Crystal record: Ti4IrNiAl6 (Imm2)

Ti4IrNiAl6 was built from Ti4PtNiAl6 (Imm2; itself made from TiAl2 by substitution) by replacing Pt by Ir.

Method
Structure relaxed by r2SCAN in our DFT code. Relaxed separately: the hybrid HSE06 (our DFT code), the machine-learned potential MACE-MPA-0 and the hybrid HISS (our DFT code).

Computing times, on virtual CPUs of a shared AMD EPYC server
Method | k-points | One run
r2SCAN (our DFT code) | 8×8×8 | 3.1 min on 1 CPU
r2SCAN (VASP) | 8×8×8 | not given
OFR2 (VASP) | 8×8×8 | not given
r2SCAN (our DFT code, second run) | 8×8×8 | 1.8 min on 1 CPU
HSE06 (our DFT code) | 8×8×8 | 1.9 min on 12 CPUs
HISS (our DFT code) | 8×8×8 | 2 min on 12 CPUs
MACE-MPA-0 | n/a | under 1 s on 1 CPU
One run is the wall time to compute the 12-atom cell from scratch, at fixed geometry with those k-points, plus any analysis of its bands, orbitals and charges, which differs between methods.

The properties listed below are for a state with no moment on Ni. HSE06 tends to make a metal's bands too wide and its moments too large, so a GGA is often nearer to measurement. HISS tends to make a metal's bands too wide and its moments too large, so a GGA is often nearer to measurement. HISS is a doubly range-separated hybrid on PBE, with exact exchange only at middle range. The density of states is a broadened average over interpolated bands, and can be 20% or more from the value at the Fermi level itself.

Structure
data_Ti4IrNiAl6
_symmetry_space_group_name_H-M 'Imm2'
_symmetry_Int_Tables_number 44
_cell_length_a 3.861
_cell_length_b 3.88
_cell_length_c 23.908
_cell_angle_alpha 90
_cell_angle_beta 90
_cell_angle_gamma 90
loop_
_atom_site_label
_atom_site_fract_x
_atom_site_fract_y
_atom_site_fract_z
Al1 0 0 0.579
Al2 0 0 0.7535
Al3 0 0 0.2531
Al4 0 0.5 0.1624
Al5 0.5 0 0.4985
Al6 0 0 0.4183
Ti1 0.5 0 0.3337
Ti2 0 0 0.0779
Ti3 0.5 0 0.1699
Ti4 0 0 0.9198
Ni1 0 0.5 0.4996
Ir1 0 0.5 0.3344

Properties
Formation energy (eV/atom): r2SCAN gives −0.558, HSE06 gives −0.566, MACE-MPA-0 gives −0.520
Volume per atom (Å³): r2SCAN gives 14.92, HSE06 gives 14.89, MACE-MPA-0 gives 15.06, HISS gives 14.76
Bulk modulus (GPa): MACE-MPA-0 gives 141
Density of states within 0.4 eV of E_F (states/eV per atom): r2SCAN gives 0.64, HSE06 gives 0.48, HISS gives 0.42

It has no band gap in r2SCAN, and the states at the Fermi level are mainly Ti d. It has none in HSE06 or HISS either.

Stability
At 0 K, MACE-MPA-0 finds no imaginary vibration in a supercell of 48 atoms.